Relaxed structures: Ta4AuC2As

In Ta4AuC2As, one As atom in 4 was replaced by Si or Sb. All runs used one cell of 32 atoms, in which the atoms and the lattice relaxed.

Ta4AuC2As (P-6m2), relaxed in r2SCAN+SOC:
{"group": "P-6m2", "cell": {"a": 3.253, "c": 12.616}, "sites": [["As", "1f", "2/3", "1/3", 0.5], ["Au", "1a", 0, 0, 0], ["C", "2h", "1/3", "2/3", 0.2593], ["Ta", "2g", 0, 0, 0.3529], ["Ta", "2i", "2/3", "1/3", 0.1716]]}

Ta4AuC2As (P-6m2), relaxed in HSE06:
{"group": "P-6m2", "cell": {"a": 3.244, "c": 12.642}, "sites": [["As", "1d", "1/3", "2/3", 0.5], ["Au", "1a", 0, 0, 0], ["C", "2i", "2/3", "1/3", 0.2603], ["Ta", "2g", 0, 0, 0.3534], ["Ta", "2h", "1/3", "2/3", 0.173]]}

Si substituting for As in Ta4AuC2As (P-6m2), 1 in 4, relaxed in r2SCAN:
{"group": "P-6m2", "cell": {"a": 6.49, "c": 12.663}, "sites": [["As", "3k", 0.0015, 0.5008, 0.5], ["Au", "1c", "1/3", "2/3", 0], ["Au", "3j", 0.3351, 0.1675, 0], ["C", "2i", "2/3", "1/3", 0.2604], ["C", "6n", 0.1657, 0.3315, 0.2595], ["Si", "1b", 0, 0, 0.5], ["Ta", "2g", 0, 0, 0.1711], ["Ta", "2h", "1/3", "2/3", 0.3522], ["Ta", "6n", 0.0005, 0.5002, 0.1722], ["Ta", "6n", 0.3312, 0.1656, 0.3536]]}

Si substituting for As in Ta4AuC2As (P-6m2), 1 in 4, relaxed in PBEsol:
{"group": "P-6m2", "cell": {"a": 6.428, "c": 12.689}, "sites": [["As", "3k", 0.0017, 0.5008, 0.5], ["Au", "1c", "1/3", "2/3", 0], ["Au", "3j", 0.3343, 0.1672, 0], ["C", "2i", "2/3", "1/3", 0.2598], ["C", "6n", 0.1659, 0.3318, 0.2592], ["Si", "1b", 0, 0, 0.5], ["Ta", "2g", 0, 0, 0.1705], ["Ta", "2h", "1/3", "2/3", 0.3516], ["Ta", "6n", 0.0004, 0.5002, 0.1712], ["Ta", "6n", 0.3322, 0.1661, 0.3526]]}

Si substituting for As in Ta4AuC2As (P-6m2), 1 in 4, relaxed in r2SCAN+SOC:
{"group": "P-6m2", "cell": {"a": 6.481, "c": 12.668}, "sites": [["As", "3k", 0.0016, 0.5008, 0.5], ["Au", "1c", "1/3", "2/3", 0], ["Au", "3j", 0.3351, 0.1676, 0], ["C", "2i", "2/3", "1/3", 0.26], ["C", "6n", 0.1658, 0.3316, 0.2592], ["Si", "1b", 0, 0, 0.5], ["Ta", "2g", 0, 0, 0.1706], ["Ta", "2h", "1/3", "2/3", 0.352], ["Ta", "6n", 0.0004, 0.5002, 0.1716], ["Ta", "6n", 0.3312, 0.1656, 0.3535]]}

Si substituting for As in Ta4AuC2As (P-6m2), 1 in 4, relaxed in HSE06:
{"group": "P-6m2", "cell": {"a": 6.463, "c": 12.696}, "sites": [["As", "3k", 0.0017, 0.5009, 0.5], ["Au", "1c", "1/3", "2/3", 0], ["Au", "3j", 0.3347, 0.1674, 0], ["C", "2i", "2/3", "1/3", 0.2608], ["C", "6n", 0.1657, 0.3314, 0.26], ["Si", "1b", 0, 0, 0.5], ["Ta", "2g", 0, 0, 0.1719], ["Ta", "2h", "1/3", "2/3", 0.3521], ["Ta", "6n", 0.0006, 0.5003, 0.1729], ["Ta", "6n", 0.332, 0.166, 0.3532]]}

Sb substituting for As in Ta4AuC2As (P-6m2), 1 in 4, relaxed in r2SCAN:
{"group": "P-6m2", "cell": {"a": 6.524, "c": 12.756}, "sites": [["As", "3k", 0.501, 0.0019, 0.5], ["Au", "1c", "1/3", "2/3", 0], ["Au", "3j", 0.3309, 0.1655, 0], ["C", "2i", "2/3", "1/3", 0.2538], ["C", "6n", 0.1668, 0.3336, 0.258], ["Sb", "1b", 0, 0, 0.5], ["Ta", "2g", 0, 0, 0.1712], ["Ta", "2h", "1/3", "2/3", 0.3512], ["Ta", "6n", 0.0023, 0.5012, 0.1698], ["Ta", "6n", 0.3417, 0.1708, 0.3469]]}

Sb substituting for As in Ta4AuC2As (P-6m2), 1 in 4, relaxed in PBEsol:
{"group": "P-6m2", "cell": {"a": 6.438, "c": 12.848}, "sites": [["As", "3k", 0.501, 0.002, 0.5], ["Au", "1c", "1/3", "2/3", 0], ["Au", "3j", 0.3307, 0.1653, 0], ["C", "2i", "2/3", "1/3", 0.2532], ["C", "6n", 0.1669, 0.3338, 0.2573], ["Sb", "1b", 0, 0, 0.5], ["Ta", "2g", 0, 0, 0.1699], ["Ta", "2h", "1/3", "2/3", 0.3505], ["Ta", "6n", 0.0023, 0.5011, 0.1683], ["Ta", "6n", 0.3414, 0.1707, 0.3461]]}

Sb substituting for As in Ta4AuC2As (P-6m2), 1 in 4, relaxed in r2SCAN+SOC:
{"group": "P-6m2", "cell": {"a": 6.511, "c": 12.768}, "sites": [["As", "3k", 0.5009, 0.0019, 0.5], ["Au", "1c", "1/3", "2/3", 0], ["Au", "3j", 0.3308, 0.1654, 0], ["C", "2i", "2/3", "1/3", 0.2533], ["C", "6n", 0.1668, 0.3335, 0.2575], ["Sb", "1b", 0, 0, 0.5], ["Ta", "2g", 0, 0, 0.1705], ["Ta", "2h", "1/3", "2/3", 0.351], ["Ta", "6n", 0.0023, 0.5012, 0.1691], ["Ta", "6n", 0.3417, 0.1709, 0.3467]]}

Sb substituting for As in Ta4AuC2As (P-6m2), 1 in 4, relaxed in HSE06:
{"group": "P-6m2", "cell": {"a": 6.498, "c": 12.776}, "sites": [["As", "3k", 0.501, 0.002, 0.5], ["Au", "1c", "1/3", "2/3", 0], ["Au", "3j", 0.3311, 0.1656, 0], ["C", "2i", "2/3", "1/3", 0.2547], ["C", "6n", 0.1668, 0.3337, 0.2586], ["Sb", "1b", 0, 0, 0.5], ["Ta", "2g", 0, 0, 0.172], ["Ta", "2h", "1/3", "2/3", 0.3513], ["Ta", "6n", 0.0021, 0.5011, 0.1707], ["Ta", "6n", 0.3413, 0.1706, 0.347]]}
